Relaxed structures: CdZn6Se7

One point defect at a time was put into CdZn6Se7: Cd-on-Zn antisite (site 3 of 6); Zn vacancy (site 5 of 6); Se vacancy (site 4 of 7). The perfect cell has 42 atoms. Its lattice was held, and the atoms relaxed.

A neutral Cd-on-Zn antisite (site 3 of 6) in CdZn6Se7 (R3m), 42-atom cell, relaxed in r2SCAN:
42
Lattice="6.0674 -3.503 0 0 7.0061 0 -2.0225 1.1677 23.2621" pbc="T T T"
Zn 0 0.001 0.113
Zn 4.044 -0.001 0.113
Zn 2.023 3.502 0.12
Se 0 0.001 2.558
Se 4.044 -0.001 2.558
Se 2.024 3.502 2.563
Zn 4.046 -2.335 3.349
Zn 2.022 1.167 3.349
Zn -0.001 4.671 3.34
Se 4.045 -2.335 5.794
Se 2.022 1.167 5.794
Se 0 4.671 5.782
Zn 0 2.34 6.577
Zn 4.049 2.333 6.577
Zn 2.018 5.836 6.577
Se 4.057 2.328 9.021
Se 0 2.35 9.021
Se 2.01 5.831 9.021
Zn 0 0.018 9.808
Zn 4.029 -0.009 9.808
Zn 2.038 3.494 9.808
Se 3.941 -0.06 12.248
Se 0 0.12 12.248
Se 2.126 3.443 12.248
Zn 4.045 -2.335 13.095
Zn 2.022 1.168 13.095
Cd 0 4.671 13.165
Se 4.045 -2.335 15.54
Se 2.022 1.168 15.54
Se 0 4.671 15.768
Cd 2.075 -1.137 16.726
Cd 0 2.275 16.726
Cd 3.992 2.366 16.726
Se 2.032 -1.163 19.356
Se 0 2.325 19.356
Se 4.036 2.34 19.355
Zn 4.049 0.002 20.147
Zn 2.019 3.505 20.147
Zn 0 7.001 20.147
Se 4.048 0.002 22.591
Se 2.021 3.504 22.591
Se 0 7.003 22.591

A neutral Cd-on-Zn antisite (site 3 of 6) in CdZn6Se7 (R3m), 42-atom cell, relaxed in PBEsol:
42
Lattice="6.0315 -3.4823 0 0 6.9645 0 -2.0105 1.1608 23.1118" pbc="T T T"
Zn 0 0.001 0.107
Zn 4.02 -0.001 0.107
Zn 2.012 3.482 0.116
Se 0 0.002 2.54
Se 4.02 -0.001 2.54
Se 2.012 3.481 2.545
Zn 4.022 -2.321 3.326
Zn 2.01 1.16 3.326
Zn -0.001 4.644 3.316
Se -0.001 4.643 5.746
Se 4.021 -2.321 5.758
Se 2.01 1.16 5.758
Zn 0 2.326 6.535
Zn 4.025 2.319 6.535
Zn 2.006 5.801 6.535
Se 0 2.336 8.967
Se 4.033 2.315 8.967
Se 1.998 5.797 8.967
Zn 0 0.017 9.747
Zn 4.006 -0.008 9.747
Zn 2.025 3.474 9.748
Se 3.92 -0.058 12.174
Se 0 0.117 12.174
Se 2.111 3.424 12.175
Zn 4.021 -2.321 13.019
Zn 2.01 1.161 13.019
Cd 0 4.643 13.078
Se 4.021 -2.321 15.449
Se 2.011 1.161 15.449
Se 0 4.643 15.662
Cd 2.06 -1.133 16.619
Cd 0 2.265 16.619
Cd 3.972 2.35 16.618
Se 2.019 -1.156 19.225
Se 0 2.311 19.225
Se 4.013 2.326 19.225
Zn 4.026 0.003 20.009
Zn 2.007 3.484 20.009
Zn 0 6.959 20.009
Se 4.024 0.002 22.441
Se 2.009 3.483 22.441
Se 0 6.961 22.441

A neutral Zn vacancy (site 5 of 6) in CdZn6Se7 (R3m), 42-atom cell, relaxed in r2SCAN:
41
Lattice="6.0674 -3.503 0 0 7.0061 0 -2.0225 1.1677 23.2621" pbc="T T T"
Zn 0 0.001 0.158
Zn 4.044 0 0.158
Zn 2.021 3.504 0.159
Se 4.044 0.004 2.601
Se 2.024 3.502 2.602
Se -0.004 7.005 2.601
Zn 4.044 -2.331 3.459
Zn 2.018 1.167 3.459
Zn 0.001 4.67 3.459
Se 2.067 1.193 5.874
Se 4.045 4.62 5.874
Se -0.043 4.696 5.875
Zn 2.023 -1.167 6.543
Zn 0 2.335 6.543
Se 2.024 -1.168 9.042
Se 0.001 2.334 9.042
Se 4.046 2.334 8.95
Zn 4.046 0.051 9.775
Zn 2.068 3.477 9.774
Zn -0.043 6.979 9.775
Se 4.046 0.002 12.274
Se 2.026 3.501 12.273
Se -0.001 7.004 12.274
Zn 2.025 1.168 13.059
Zn 0 4.671 13.059
Zn 4.046 4.669 13.059
Se 4.046 -2.334 15.526
Se 2.022 1.167 15.526
Se 0.002 4.669 15.526
Cd 2.023 -1.168 16.672
Cd 0.001 2.335 16.672
Cd 4.046 2.335 16.667
Se 2.022 -1.167 19.315
Se 0 2.336 19.315
Se 4.044 2.336 19.312
Zn -0.001 0 20.141
Zn 4.044 0.001 20.141
Zn 2.022 3.503 20.142
Se -0.001 0.001 22.591
Se 4.044 0.001 22.591
Se 2.021 3.504 22.592

A neutral Zn vacancy (site 5 of 6) in CdZn6Se7 (R3m), 42-atom cell, relaxed in PBEsol:
41
Lattice="6.0315 -3.4823 0 0 6.9645 0 -2.0105 1.1608 23.1118" pbc="T T T"
Zn 0.001 0.001 0.165
Zn 4.021 -0.001 0.165
Zn 2.009 3.483 0.165
Se 4.02 0.003 2.597
Se 2.012 3.481 2.598
Se -0.003 6.964 2.597
Zn 4.02 -2.317 3.452
Zn 2.007 1.159 3.452
Zn 0.003 4.641 3.451
Se 2.088 1.205 5.858
Se 4.021 4.554 5.858
Se -0.076 4.687 5.858
Zn 2.011 -1.161 6.489
Zn 0 2.321 6.489
Se 4.021 2.321 8.826
Se 2.011 -1.161 8.979
Se 0 2.321 8.979
Zn 4.021 0.064 9.699
Zn 2.066 3.45 9.699
Zn -0.055 6.932 9.699
Se 4.021 0.005 12.185
Se 2.014 3.48 12.185
Se -0.004 6.962 12.185
Zn 4.021 -2.321 12.969
Zn 2.01 1.161 12.969
Zn 0 4.643 12.969
Se 4.021 -2.319 15.426
Se 2.008 1.159 15.426
Se 0.003 4.642 15.426
Cd 2.011 -1.161 16.566
Cd 0 2.321 16.566
Cd 4.021 2.321 16.558
Se 2.011 -1.161 19.187
Se 0 2.322 19.187
Se 4.021 2.322 19.182
Zn 4.021 0.001 20.01
Zn 2.012 3.482 20.012
Zn -0.001 6.964 20.01
Se 0 0 22.449
Se 4.021 0 22.449
Se 2.01 3.482 22.452

A neutral Se vacancy (site 4 of 7) in CdZn6Se7 (R3m), 42-atom cell, relaxed in r2SCAN:
41
Lattice="6.0674 -3.503 0 0 7.0061 0 -2.0225 1.1677 23.2621" pbc="T T T"
Zn 6.05 -3.493 0.112
Zn 4.028 0.012 0.114
Zn 2.004 3.512 0.114
Se -0.073 0.042 2.571
Se 3.984 0.042 2.568
Se 1.956 3.535 2.568
Zn 3.96 -2.286 3.402
Zn 1.952 1.199 3.394
Zn -0.062 4.716 3.394
Se 1.914 1.229 5.848
Se -0.107 4.734 5.848
Se 3.892 -2.247 5.859
Zn -0.123 2.382 6.641
Zn 3.943 2.419 6.641
Zn 1.858 -1.073 6.758
Se -0.164 2.384 9.085
Se 3.921 2.453 9.085
Se 1.772 -1.023 9.243
Zn 3.904 0.116 9.796
Zn 1.851 3.567 9.796
Zn -0.284 0.164 10.34
Se 4.07 -0.083 12.27
Se 2.107 3.523 12.27
Zn 4.691 -2.708 12.499
Zn 2.528 1.416 13.284
Zn 0.038 4.109 13.284
Se 4.275 -2.468 15.205
Se 2.133 1.098 15.605
Se 0.116 4.61 15.605
Cd 2.329 -1.345 16.512
Cd 0.006 2.214 16.665
Cd 4.153 2.391 16.665
Se 2.074 -1.198 19.196
Se 0.032 2.309 19.292
Se 4.084 2.32 19.292
Zn 0.054 -0.031 20.09
Zn 4.059 -0.032 20.094
Zn 2.058 3.507 20.094
Se -0.006 0.004 22.548
Se 4.029 0.007 22.548
Se 2.008 3.514 22.548

A neutral Se vacancy (site 4 of 7) in CdZn6Se7 (R3m), 42-atom cell, relaxed in PBEsol:
41
Lattice="6.0315 -3.4823 0 0 6.9645 0 -2.0105 1.1608 23.1118" pbc="T T T"
Zn 6.014 -3.472 0.106
Zn 4.003 0.012 0.108
Zn 1.991 3.492 0.108
Se -0.069 0.04 2.555
Se 3.964 0.039 2.551
Se 1.948 3.512 2.551
Zn 3.942 -2.276 3.381
Zn 1.945 1.189 3.372
Zn -0.057 4.685 3.372
Se 3.875 -2.237 5.828
Se 1.912 1.218 5.816
Se -0.099 4.699 5.816
Zn -0.114 2.362 6.605
Zn 3.929 2.4 6.605
Zn 1.855 -1.071 6.718
Se -0.156 2.359 9.04
Se 3.91 2.438 9.04
Se 1.765 -1.019 9.19
Zn 3.887 0.112 9.746
Zn 1.846 3.543 9.746
Zn -0.265 0.153 10.273
Se 4.038 -0.107 12.199
Se 2.112 3.521 12.199
Zn 4.68 -2.702 12.435
Zn 2.492 1.401 13.193
Zn 0.033 4.106 13.193
Se 4.235 -2.445 15.092
Se 2.102 1.096 15.51
Se 0.102 4.597 15.51
Cd 2.305 -1.331 16.405
Cd -0.014 2.212 16.547
Cd 4.108 2.388 16.547
Se 2.059 -1.189 19.064
Se 0.027 2.299 19.156
Se 4.054 2.31 19.156
Zn 0.049 -0.028 19.947
Zn 4.032 -0.028 19.953
Zn 2.04 3.487 19.953
Se -0.007 0.004 22.395
Se 4.004 0.008 22.397
Se 1.995 3.493 22.397
